Relaxed structures: CrSb

In CrSb, the spins of the Cr atoms were started parallel, alternating in sign from one plane of Cr to the next, or absent. The atoms, the lattice and the sizes of the moments relaxed in each state.

CrSb (started in P63/mmc), spins alternating (10-10) planes, relaxed in PBEsol (VASP):
{"group": "Cmcm", "cell": {"a": 3.977, "b": 6.616, "c": 5.91}, "sites": [["Cr", "4a", 0, 0, 0], ["Sb", "4c", 0, 0.3419, 0.75]]}
